Relaxed structures: HfZr3Se8

Biaxial strain was applied to HfZr3Se8 in the (0001) plane. Positive strain is tensile. The atoms and the rest of the lattice relaxed, so that the only stress is the imposed one.

HfZr3Se8 (P-3m1), -0.8% biaxial strain in the (0001) plane, relaxed in PBE+D3(BJ):
{"group": "P-3m1", "cell": {"a": 7.409, "c": 6.065}, "sites": [["Hf", "1a", 0, 0, 0], ["Se", "2d", "1/3", "2/3", 0.7343], ["Se", "6i", 0.1657, 0.3313, 0.2646], ["Zr", "3e", 0, 0.5, 0]]}

HfZr3Se8 (P-3m1), +0.8% biaxial strain in the (0001) plane, relaxed in PBE+D3(BJ):
{"group": "P-3m1", "cell": {"a": 7.528, "c": 6.027}, "sites": [["Hf", "1a", 0, 0, 0], ["Se", "2d", "1/3", "2/3", 0.7371], ["Se", "6i", 0.1656, 0.3313, 0.2619], ["Zr", "3e", 0, 0.5, 0]]}

HfZr3Se8 (P-3m1), +1.6% biaxial strain in the (0001) plane, relaxed in PBE+D3(BJ):
{"group": "P-3m1", "cell": {"a": 7.588, "c": 6.007}, "sites": [["Hf", "1a", 0, 0, 0], ["Se", "2d", "1/3", "2/3", 0.2615], ["Se", "6i", 0.1656, 0.3312, 0.7394], ["Zr", "3e", 0, 0.5, 0]]}

HfZr3Se8 (P-3m1), +1.6% biaxial strain in the (0001) plane, other dimensions held, relaxed in PBE+D3(BJ):
{"group": "P-3m1", "cell": {"a": 7.588, "c": 6.047}, "sites": [["Hf", "1a", 0, 0, 0], ["Se", "2d", "1/3", "2/3", 0.2601], ["Se", "6i", 0.1656, 0.3312, 0.7408], ["Zr", "3e", 0, 0.5, 0]]}
